Relaxed structures: GaS

In GaS, every S atom was replaced by Se or Te. Each began in the structure of GaS, and the atoms and the lattice relaxed within its symmetry.

GaS (P63/mmc), relaxed in PBE+D4 (VASP):
{"group": "P6_3/mmc", "cell": {"a": 3.578, "c": 15.263}, "sites": [["Ga", "4f", "1/3", "2/3", 0.1701], ["S", "4f", "1/3", "2/3", 0.5987]]}

GaSe (P63/mmc), relaxed in PBE+D4 (VASP):
{"group": "P6_3/mmc", "cell": {"a": 3.759, "c": 15.8}, "sites": [["Ga", "4f", "1/3", "2/3", 0.1729], ["Se", "4f", "1/3", "2/3", 0.5981]]}

GaTe (P63/mmc), relaxed in PBE+D4 (VASP):
{"group": "P6_3/mmc", "cell": {"a": 4.062, "c": 16.517}, "sites": [["Ga", "4f", "1/3", "2/3", 0.1764], ["Te", "4f", "1/3", "2/3", 0.5986]]}

GaSe (P63/mmc), held on the lattice of GaS, relaxed in PBE+D3(BJ) (GPAW):
{"group": "P6_3/mmc", "cell": {"a": 3.607, "c": 15.468}, "sites": [["Ga", "4f", "1/3", "2/3", 0.1721], ["Se", "4f", "1/3", "2/3", 0.5914]]}

GaSe (P63/mmc), held on the lattice of GaS, relaxed in PBE+D4 (VASP):
{"group": "P6_3/mmc", "cell": {"a": 3.578, "c": 15.262}, "sites": [["Ga", "4f", "1/3", "2/3", 0.1718], ["Se", "4f", "1/3", "2/3", 0.5905]]}
